Magnetic moments of Dy2NiAs2 (P63/mmc)

The starting structure is Materials Project mp-1078556.

Method
VASP relaxed the atoms and the lattice in PBE, with PBE PAW potentials (Ni_pv, As, Dy_3), a 520 eV cutoff, Gaussian smearing of 0.1 eV and 8×8×2 k-points along the computed cell's own vectors. The spins are collinear and spin–orbit coupling is left out, so no moment has an orbital part. An atom's moment is the part within a sphere round it, so the atoms' moments needn't add up to the cell's.

Computing times, on virtual CPUs of a shared Intel Xeon server
Method | k-points | Work | Runs | Total CPU time
PBE (VASP) | 8×8×2 | 1 cell of 10 atoms, relaxed | 6 | 3.7 h
A total includes any relaxation, mostly from another method's geometry, and further runs for band edges, spin states, other properties or references, whose cells and meshes can differ.

The 4f electrons of Dy are frozen in the core, as in Dy³⁺, so no computed moment includes theirs. By Hund's rules the free ion has 10 μB, from spin and orbit together, and a crystal's field can lower that. The PBE formation energy is against the pure elements, each relaxed by the same method, and has no fitted corrections. In a test on known compounds, such values lay typically 0.05 eV per atom from measured enthalpies, and over 0.18 in one case of ten. It doesn't show whether the crystal is stable against other compounds.

Results
Property | Method and value
Net spin moment of the 10-atom cell, without the 4f electrons of Dy | PBE gives 0.00 μB
Formation energy | PBE gives −1.243 eV/atom
Volume | PBE gives 20.73 Å³ per atom

In PBE the state given has no atom with a moment of 0.1 μB or more, and no gap or one of under 0.1 eV. Its spins started with sizes of 1.5 μB on Ni. The crystal was first relaxed from a start with parallel spins, and two other patterns of signs were then tried at that geometry. Both ended with much the same moments as the first. An order that wasn't tried may lie lower. The relaxation kept the symmetry of the atoms and their starting spins. Any distortions of under 0.02 Å were then averaged out.

Structure
The crystal is hexagonal (P63/mmc). Its 10-atom cell in JSON:
{"lattice_angstrom": [[4.0968, 0.0, 0.0], [-2.0484, 3.548, 0.0], [0.0, 0.0, 14.2636]], "species": ["Ni", "Ni", "As", "As", "As", "As", "Dy", "Dy", "Dy", "Dy"], "fractional": [[0.0, 0.0, 0.75], [0.0, 0.0, 0.25], [0.0, 0.0, 0.0], [0.0, 0.0, 0.5], [0.6667, 0.3333, 0.25], [0.3333, 0.6667, 0.75], [0.6667, 0.3333, 0.883], [0.3333, 0.6667, 0.117], [0.3333, 0.6667, 0.383], [0.6667, 0.3333, 0.617]]}

Spin moments in μB, without the 4f electrons of Dy, in the same order of atoms:
PBE: 0.00 0.00 0.00 0.00 0.00 0.00 0.00 0.00 0.00 0.00